Relaxed structures: PbHgTe2

In PbHgTe2, every Te atom was replaced by S or Se. Each began in the structure of PbHgTe2, and the atoms and the lattice relaxed within its symmetry.

PbHgSe2 (R-3m), unstable to distortion according to a learned potential, relaxed in PBEsol (VASP):
{"group": "R-3m", "cell": {"a": 4.189, "c": 20.132}, "sites": [["Hg", "3b", 0, 0, 0.5], ["Pb", "3a", 0, 0, 0], ["Se", "6c", 0, 0, 0.2434]]}
